Relaxed structures: MgLa2TiO6

Films of MgLa2TiO6 with (11-20) faces were cut to different thicknesses. Each has the bulk's composition, and bare surfaces. The in-plane lattice was held at the bulk's, and all atoms relaxed.

The (11-20) surface of MgLa2TiO6 (R-3), 5.6 Å film, relaxed in PBEsol (Quantum ESPRESSO):
20
Lattice="5.4952 -0.0003 0 -0.1561 7.825 0 0 0 18.2462" pbc="T T F"
O 1.086 3.846 6.708
O 4.497 7.789 6.841
La 5.405 1.964 7.681
La -0.019 5.919 7.66
O 2.867 1.994 7.895
Ti 2.472 3.885 7.895
Mg 2.832 7.802 7.923
O 2.466 5.834 7.962
O 4.35 4.025 8.441
O 1.116 0.141 8.776
O 1.554 3.771 9.471
O 3.659 7.712 9.805
Mg 5.177 3.935 10.323
O 0.048 5.904 10.285
Ti 0.197 0.027 10.351
O 5.297 1.918 10.351
La 2.759 1.948 10.566
La 2.532 5.818 10.586
O 3.512 3.948 11.405
O 1.584 0.066 11.539

The (11-20) surface of MgLa2TiO6 (R-3), 8.4 Å film, relaxed in PBEsol (Quantum ESPRESSO):
30
Lattice="5.4952 -0.0003 0 -0.1561 7.825 0 0 0 21.0304" pbc="T T F"
O 0.932 3.889 6.819
O 4.523 7.783 6.781
Mg 2.894 0.012 7.727
La 5.35 1.936 7.726
O 2.833 2.034 7.667
La -0.111 5.944 7.766
Ti 2.446 3.887 7.869
O 2.461 5.844 7.885
O 4.282 3.998 8.678
O 1.097 0.201 8.88
O 1.629 3.737 9.49
O 3.712 7.792 9.482
O 0.071 5.907 10.382
Ti 0 0 10.515
La 2.751 1.89 10.544
Mg -0.078 3.913 10.515
La 2.589 5.934 10.487
O 5.268 1.917 10.648
O 1.627 0.032 11.549
O 3.71 4.087 11.54
O 4.242 7.623 12.151
O 1.057 3.827 12.353
O 2.878 1.981 13.146
Ti 2.893 3.938 13.162
La 5.45 1.881 13.264
La -0.011 5.888 13.304
Mg 2.445 7.812 13.303
O 2.506 5.791 13.363
O 0.816 0.042 14.25
O 4.408 3.936 14.212

The (11-20) surface of MgLa2TiO6 (R-3), 11.1 Å film, relaxed in PBEsol (Quantum ESPRESSO):
40
Lattice="5.4952 -0.0003 0 -0.1561 7.825 0 0 0 23.8147" pbc="T T F"
O 0.911 3.917 6.807
O 4.526 7.794 6.8
O 2.831 2.052 7.62
La 5.348 1.955 7.721
Mg 2.898 0.031 7.754
La -0.114 5.957 7.779
Ti 2.427 3.889 7.855
O 2.451 5.858 7.908
O 4.25 3.997 8.7
O 1.118 0.27 8.909
O 1.586 3.707 9.458
O 3.725 7.822 9.512
O 0.08 5.929 10.311
Ti 0.034 0.009 10.537
La 2.749 1.909 10.549
Mg 5.349 3.938 10.493
La 2.59 5.912 10.479
O 5.248 1.929 10.72
O 1.667 0.01 11.59
O 3.678 4.162 11.637
O 1.002 3.902 12.224
O 4.331 7.575 12.177
O 2.917 1.983 13.095
La 5.416 2.003 13.266
Ti 2.636 3.903 13.278
La -0.077 5.825 13.336
Mg 2.66 7.799 13.322
O 2.434 5.809 13.504
O 4.284 3.915 14.303
O 1.084 0.206 14.357
O 1.552 3.642 14.906
O 3.759 7.74 15.115
O 0.063 5.879 15.907
Ti 0.242 0.024 15.959
La 2.628 5.781 16.036
La 2.817 1.957 16.094
Mg 5.266 3.881 16.061
O 5.334 1.86 16.195
O 3.483 3.943 17.014
O 1.602 7.82 17.008
